Relaxed structures: MoGeSi

Films of MoGeSi with (010) faces were cut to different thicknesses. Each has the bulk's composition, and bare surfaces. Indices refer to the conventional cell of the ordered crystal (P21/m). The in-plane lattice was held at the bulk's, and all atoms relaxed.

The (010) surface of MoGeSi (P21/m), 3.4 Å film, relaxed in PBE (Quantum ESPRESSO):
12
Lattice="8.5476 -0.0024 0 -0.0239 6.2388 0 0 0 14.7049" pbc="T T F"
Ge 0.333 0.749 6.369
Si 3.882 3.818 6.47
Ge 7.552 3.636 6.575
Mo 1.501 4.677 6.608
Mo 2.799 1.575 6.682
Si 5.187 0.567 6.821
Si 3.337 5.669 7.883
Mo 5.724 4.661 8.023
Mo 7.023 1.56 8.097
Ge 0.972 2.6 8.13
Si 4.641 2.419 8.235
Ge 8.191 5.488 8.336

The (010) surface of MoGeSi (P21/m), 5.1 Å film, relaxed in PBE (Quantum ESPRESSO):
18
Lattice="8.5476 -0.0024 0 -0.0239 6.2388 0 0 0 16.4098" pbc="T T F"
Ge 0.387 0.838 6.259
Si 3.861 3.976 6.526
Mo 2.831 1.575 6.611
Ge 7.724 3.422 6.554
Mo 1.515 4.705 6.624
Si 5.06 0.407 6.747
Mo 6.973 1.536 8.205
Si 4.601 2.376 8.205
Ge 1.151 2.657 8.205
Mo 5.685 4.672 8.205
Ge 8.159 5.519 8.205
Si 3.126 5.798 8.205
Si 5.06 0.407 9.663
Mo 2.831 1.575 9.799
Mo 1.515 4.705 9.785
Ge 7.724 3.422 9.856
Si 3.861 3.976 9.884
Ge 0.387 0.838 10.151

The (010) surface of MoGeSi (P21/m), 6.8 Å film, relaxed in PBE (Quantum ESPRESSO):
24
Lattice="8.5476 -0.0024 0 -0.0239 6.2388 0 0 0 18.1147" pbc="T T F"
Ge 0.415 0.828 6.299
Ge 7.69 3.427 6.504
Si 3.884 3.942 6.561
Mo 1.532 4.689 6.646
Si 5.088 0.378 6.721
Mo 2.864 1.557 6.663
Ge 8.171 5.458 8.13
Mo 6.999 1.528 8.194
Si 4.621 2.319 8.215
Ge 1.092 2.668 8.208
Mo 5.702 4.668 8.215
Si 3.214 5.779 8.221
Si 5.309 0.458 9.894
Mo 2.821 1.568 9.9
Ge 7.431 3.569 9.907
Si 3.903 3.917 9.899
Mo 1.524 4.708 9.92
Ge 0.352 0.778 9.985
Si 3.435 5.859 11.394
Mo 6.992 1.548 11.469
Mo 5.66 4.68 11.451
Si 4.64 2.295 11.553
Ge 0.834 2.809 11.61
Ge 8.109 5.409 11.816
